Relaxed structures: TiNiGe2

Films of TiNiGe2 were cut with (010), (100) or (110) faces. Each has the bulk's composition, and bare surfaces. Indices refer to the conventional cell of the ordered crystal (Pmn21). The in-plane lattice was held at the bulk's, and all atoms relaxed.

TiNiGe2 (Pmn21), relaxed in PBE:
{"group": "Pmn2_1", "cell": {"a": 3.914, "b": 5.906, "c": 5.201}, "sites": [["Ge", "2a", 0, 0.3411, 0.1603], ["Ge", "2a", 0, 0.9012, 0.3522], ["Ni", "2a", 0, 0.8547, 0.831], ["Ti", "2a", 0, 0.3608, 0.6565]]}

The (010) surface of TiNiGe2 (Pmn21), 11.8 Å film, relaxed in PBE:
16
Lattice="5.2014 0 0 0 3.9142 0 0 0 23.1885" pbc="T T F"
Ge 3.404 1.957 6.338
Ti 0.726 1.957 6.894
Ni 4.449 0 7.725
Ge 2.027 0 8.042
Ge 4.355 1.957 9.169
Ni 1.713 1.957 9.54
Ge 0.774 0 10.606
Ti 3.358 0 10.813
Ti 0.757 1.957 12.375
Ge 3.375 1.957 12.582
Ni 4.313 0 13.649
Ge 1.754 0 14.019
Ge 4.627 1.957 15.147
Ni 1.848 1.957 15.464
Ti 3.327 0 16.295
Ge 0.804 0 16.85

The (100) surface of TiNiGe2 (Pmn21), 9.8 Å film, relaxed in PBE:
20
Lattice="5.9062 0 0 0 5.2014 0 0 0 20.8244" pbc="T T F"
Ge 1.785 0.656 6.421
Ge 5.447 2.033 6.405
Ni 5.56 4.632 6.687
Ti 1.873 3.24 6.835
Ti 3.791 0.87 8.178
Ge 3.968 3.484 8.219
Ni 0.817 1.631 8.62
Ge 0.532 4.384 8.869
Ge 2.289 0.604 10.412
Ge 5.1 1.858 10.412
Ti 2.35 3.134 10.412
Ni 4.485 4.559 10.412
Ge 0.532 4.384 11.955
Ni 0.817 1.631 12.204
Ti 3.791 0.87 12.647
Ge 3.968 3.484 12.605
Ti 1.873 3.24 13.99
Ni 5.56 4.632 14.137
Ge 1.785 0.656 14.404
Ge 5.447 2.033 14.42

The (110) surface of TiNiGe2 (Pmn21), 9.8 Å film, relaxed in PBE:
24
Lattice="5.2014 0 0 0 7.0855 0 0 0 22.0984" pbc="T T F"
Ge 2.201 2.66 7.038
Ni 4.73 2.673 7.11
Ge 3.634 4.903 7.089
Ge 0.713 0.595 7.597
Ti 3.33 0.304 7.897
Ti 0.96 4.946 7.886
Ge 4.44 3.028 9.39
Ni 1.793 2.121 9.454
Ni 3.71 5.413 9.494
Ti 0.691 6.775 10.192
Ge 1.747 4.389 10.283
Ge 3.259 0.518 10.514
Ge 0.658 2.103 11.584
Ge 4.348 5.318 11.816
Ti 3.292 2.932 11.906
Ni 4.394 0.501 12.644
Ni 1.109 4.294 12.604
Ge 1.84 6.679 12.708
Ti 0.729 2.318 14.201
Ti 3.56 4.761 14.213
Ge 3.313 2.027 14.501
Ge 1.034 4.804 15.009
Ni 2.129 7.035 14.989
Ge 4.802 7.047 15.06
